Relaxed structures: InGa4AlNP5

In InGa4AlNP5, every P atom was replaced by As or Sb. Each began in the structure of InGa4AlNP5, and the atoms and the lattice relaxed within its symmetry.

InGa4AlNP5 (Cm), relaxed in LDA (CP2K):
{"group": "Cm", "cell": {"a": 19.471, "b": 3.777, "c": 6.534, "beta": 109.31}, "sites": [["Al", "2a", 0.3318, 0.5, 0.1683], ["Ga", "2a", 0.165, 0.5, 0.341], ["Ga", "2a", 0.1714, 0, 0.8316], ["Ga", "2a", 0.3463, 0, 0.6693], ["Ga", "2a", 0.4932, 0, 0.5274], ["In", "2a", 0.4912, 0.5, 0.9604], ["N", "2a", 0.4534, 0, 0.7694], ["P", "2a", 0.1213, 0.5, 0.6321], ["P", "2a", 0.1284, 0, 0.1235], ["P", "2a", 0.2935, 0.5, 0.4668], ["P", "2a", 0.2976, 0, 0.9536], ["P", "2a", 0.4569, 0.5, 0.3066]]}

InGa4AlNAs5 (Cm), relaxed in PBEsol (our DFT code):
{"group": "Cm", "cell": {"a": 20.223, "b": 3.931, "c": 6.804, "beta": 109.31}, "sites": [["Al", "2a", 0.3319, 0.5, 0.1697], ["As", "2a", 0.1201, 0.5, 0.6338], ["As", "2a", 0.1275, 0, 0.1202], ["As", "2a", 0.2936, 0.5, 0.4694], ["As", "2a", 0.2991, 0, 0.9528], ["As", "2a", 0.4578, 0.5, 0.3068], ["Ga", "2a", 0.1636, 0.5, 0.3413], ["Ga", "2a", 0.1726, 0, 0.8307], ["Ga", "2a", 0.3498, 0, 0.6709], ["Ga", "2a", 0.4911, 0, 0.534], ["In", "2a", 0.4896, 0.5, 0.9512], ["N", "2a", 0.4534, 0, 0.7692]]}

InGa4AlNAs5 (Cm), relaxed in LDA (CP2K):
{"group": "Cm", "cell": {"a": 20.098, "b": 3.904, "c": 6.757, "beta": 109.33}, "sites": [["Al", "2a", 0.332, 0.5, 0.1698], ["As", "2a", 0.1203, 0.5, 0.6336], ["As", "2a", 0.1274, 0, 0.1199], ["As", "2a", 0.2936, 0.5, 0.4687], ["As", "2a", 0.2992, 0, 0.954], ["As", "2a", 0.4575, 0.5, 0.3065], ["Ga", "2a", 0.1637, 0.5, 0.3409], ["Ga", "2a", 0.1726, 0, 0.8308], ["Ga", "2a", 0.3494, 0, 0.6712], ["Ga", "2a", 0.4914, 0, 0.5336], ["In", "2a", 0.4896, 0.5, 0.9518], ["N", "2a", 0.4533, 0, 0.7691]]}

InGa4AlNSb5 (Cm), relaxed in PBEsol (our DFT code):
{"group": "Cm", "cell": {"a": 21.574, "b": 4.2, "c": 7.298, "beta": 109.34}, "sites": [["Al", "2a", 0.3331, 0.5, 0.1766], ["Ga", "2a", 0.1606, 0.5, 0.3403], ["Ga", "2a", 0.1751, 0, 0.8299], ["Ga", "2a", 0.3563, 0, 0.6757], ["Ga", "2a", 0.4874, 0, 0.5475], ["In", "2a", 0.4853, 0.5, 0.9282], ["N", "2a", 0.4527, 0, 0.7666], ["Sb", "2a", 0.1178, 0.5, 0.6363], ["Sb", "2a", 0.1255, 0, 0.1125], ["Sb", "2a", 0.293, 0.5, 0.4756], ["Sb", "2a", 0.3022, 0, 0.9525], ["Sb", "2a", 0.461, 0.5, 0.3084]]}

InGa4AlNSb5 (Cm), relaxed in LDA (CP2K):
{"group": "Cm", "cell": {"a": 21.41, "b": 4.167, "c": 7.235, "beta": 109.33}, "sites": [["Al", "2a", 0.333, 0.5, 0.1754], ["Ga", "2a", 0.1611, 0.5, 0.3402], ["Ga", "2a", 0.1747, 0, 0.83], ["Ga", "2a", 0.3557, 0, 0.6759], ["Ga", "2a", 0.488, 0, 0.5468], ["In", "2a", 0.4856, 0.5, 0.9303], ["N", "2a", 0.4528, 0, 0.7668], ["Sb", "2a", 0.1182, 0.5, 0.6358], ["Sb", "2a", 0.1254, 0, 0.1131], ["Sb", "2a", 0.2934, 0.5, 0.4745], ["Sb", "2a", 0.3018, 0, 0.953], ["Sb", "2a", 0.4603, 0.5, 0.3082]]}

InGa4AlNAs5 (Cm), held on the lattice of InGa4AlNP5, relaxed in r2SCAN (our DFT code):
{"group": "Cm", "cell": {"a": 19.639, "b": 3.812, "c": 6.593, "beta": 109.28}, "sites": [["Al", "2a", 0.3322, 0.5, 0.1715], ["As", "2a", 0.1202, 0.5, 0.6353], ["As", "2a", 0.127, 0, 0.1195], ["As", "2a", 0.2922, 0.5, 0.4689], ["As", "2a", 0.3, 0, 0.9538], ["As", "2a", 0.4587, 0.5, 0.3062], ["Ga", "2a", 0.1626, 0.5, 0.3407], ["Ga", "2a", 0.1736, 0, 0.8321], ["Ga", "2a", 0.3491, 0, 0.6689], ["Ga", "2a", 0.4919, 0, 0.5332], ["In", "2a", 0.4891, 0.5, 0.9498], ["N", "2a", 0.4535, 0, 0.77]]}

InGa4AlNAs5 (Cm), held on the lattice of InGa4AlNP5, relaxed in PBEsol (our DFT code):
{"group": "Cm", "cell": {"a": 19.591, "b": 3.803, "c": 6.578, "beta": 109.3}, "sites": [["Al", "2a", 0.3322, 0.5, 0.1739], ["As", "2a", 0.1201, 0.5, 0.6371], ["As", "2a", 0.1268, 0, 0.1172], ["As", "2a", 0.2908, 0.5, 0.4693], ["As", "2a", 0.3013, 0, 0.9542], ["As", "2a", 0.4594, 0.5, 0.3062], ["Ga", "2a", 0.161, 0.5, 0.3398], ["Ga", "2a", 0.175, 0, 0.8323], ["Ga", "2a", 0.3492, 0, 0.6671], ["Ga", "2a", 0.4918, 0, 0.5339], ["In", "2a", 0.4888, 0.5, 0.9485], ["N", "2a", 0.4535, 0, 0.7705]]}

InGa4AlNAs5 (Cm), held on the lattice of InGa4AlNP5, relaxed in LDA (CP2K):
{"group": "Cm", "cell": {"a": 19.471, "b": 3.777, "c": 6.535, "beta": 109.31}, "sites": [["Al", "2a", 0.3323, 0.5, 0.1738], ["As", "2a", 0.1203, 0.5, 0.6367], ["As", "2a", 0.1268, 0, 0.117], ["As", "2a", 0.291, 0.5, 0.4684], ["As", "2a", 0.3014, 0, 0.9556], ["As", "2a", 0.4589, 0.5, 0.306], ["Ga", "2a", 0.1612, 0.5, 0.3395], ["Ga", "2a", 0.1749, 0, 0.8321], ["Ga", "2a", 0.3488, 0, 0.6675], ["Ga", "2a", 0.4921, 0, 0.5336], ["In", "2a", 0.4889, 0.5, 0.9495], ["N", "2a", 0.4534, 0, 0.7704]]}
